Relaxed structures: TaMoPt4Si6

A uniaxial stress strained TaMoPt4Si6 along [001]. Positive strain is tensile. Indices refer to the conventional cell of the ordered crystal (Pm). The atoms and the rest of the lattice relaxed, so that the only stress is the imposed one.

TaMoPt4Si6 (Pm), -1.6% uniaxial strain along [001], relaxed in PBE (VASP):
{"group": "Pm", "cell": {"a": 5.543, "b": 3.58, "c": 9.143, "beta": 90.18}, "sites": [["Mo", "1a", 0.5005, 0, 0.3946], ["Pt", "1a", 0.499, 0, 0.7167], ["Pt", "1a", 0.9986, 0, 0.2832], ["Pt", "1b", 0.0011, 0.5, 0.0336], ["Pt", "1b", 0.5014, 0.5, 0.9698], ["Si", "1a", 0.3452, 0, 0.1241], ["Si", "1a", 0.8477, 0, 0.8777], ["Si", "1b", 0.177, 0.5, 0.4284], ["Si", "1b", 0.1819, 0.5, 0.7803], ["Si", "1b", 0.6636, 0.5, 0.5664], ["Si", "1b", 0.6858, 0.5, 0.224], ["Ta", "1a", 0.0008, 0, 0.6011]]}

TaMoPt4Si6 (Pm), -0.8% uniaxial strain along [001], relaxed in PBE (VASP):
{"group": "Pm", "cell": {"a": 5.537, "b": 3.567, "c": 9.218, "beta": 90.15}, "sites": [["Mo", "1a", 0.5006, 0, 0.3943], ["Pt", "1a", 0.4996, 0, 0.7162], ["Pt", "1a", 0.9989, 0, 0.2836], ["Pt", "1b", 0.0008, 0.5, 0.0333], ["Pt", "1b", 0.5012, 0.5, 0.9702], ["Si", "1a", 0.3446, 0, 0.1248], ["Si", "1a", 0.8474, 0, 0.877], ["Si", "1b", 0.1766, 0.5, 0.4289], ["Si", "1b", 0.1822, 0.5, 0.7809], ["Si", "1b", 0.6633, 0.5, 0.5656], ["Si", "1b", 0.6861, 0.5, 0.2236], ["Ta", "1a", 0.0013, 0, 0.6016]]}

TaMoPt4Si6 (Pm), +0.8% uniaxial strain along [001], relaxed in PBE (VASP):
{"group": "Pm", "cell": {"a": 5.527, "b": 3.542, "c": 9.366, "beta": 90.12}, "sites": [["Mo", "1a", 0.5009, 0, 0.3937], ["Pt", "1a", 0.5009, 0, 0.7153], ["Pt", "1a", 0.9996, 0, 0.2844], ["Pt", "1b", 0, 0.5, 0.0328], ["Pt", "1b", 0.5006, 0.5, 0.9711], ["Si", "1a", 0.3432, 0, 0.1259], ["Si", "1a", 0.8468, 0, 0.8756], ["Si", "1b", 0.1759, 0.5, 0.4297], ["Si", "1b", 0.183, 0.5, 0.7821], ["Si", "1b", 0.6627, 0.5, 0.5641], ["Si", "1b", 0.6866, 0.5, 0.2227], ["Ta", "1a", 0.0024, 0, 0.6026]]}

TaMoPt4Si6 (Pm), +1.6% uniaxial strain along [001], relaxed in PBE (VASP):
{"group": "Pm", "cell": {"a": 5.523, "b": 3.528, "c": 9.441, "beta": 90.11}, "sites": [["Mo", "1a", 0.501, 0, 0.3934], ["Pt", "1a", 0.5014, 0, 0.7149], ["Pt", "1a", 0.9999, 0, 0.2847], ["Pt", "1b", 0.5003, 0.5, 0.9715], ["Pt", "1b", 0.9996, 0.5, 0.0325], ["Si", "1a", 0.3425, 0, 0.1265], ["Si", "1a", 0.8466, 0, 0.875], ["Si", "1b", 0.1756, 0.5, 0.4302], ["Si", "1b", 0.1834, 0.5, 0.7827], ["Si", "1b", 0.6625, 0.5, 0.5634], ["Si", "1b", 0.6869, 0.5, 0.2222], ["Ta", "1a", 0.003, 0, 0.6032]]}

TaMoPt4Si6 (Pm), +1.6% uniaxial strain along [001], other dimensions held, relaxed in PBE (VASP):
{"group": "Pm", "cell": {"a": 5.531, "b": 3.555, "c": 9.441, "beta": 90.14}, "sites": [["Mo", "1a", 0.5013, 0, 0.3937], ["Pt", "1a", 0.0002, 0, 0.2844], ["Pt", "1a", 0.5017, 0, 0.7151], ["Pt", "1b", 0.4988, 0.5, 0.9719], ["Pt", "1b", 0.9982, 0.5, 0.0321], ["Si", "1a", 0.3428, 0, 0.1262], ["Si", "1a", 0.8468, 0, 0.8753], ["Si", "1b", 0.1756, 0.5, 0.4297], ["Si", "1b", 0.1841, 0.5, 0.782], ["Si", "1b", 0.6624, 0.5, 0.5641], ["Si", "1b", 0.6877, 0.5, 0.2228], ["Ta", "1a", 0.003, 0, 0.6026]]}
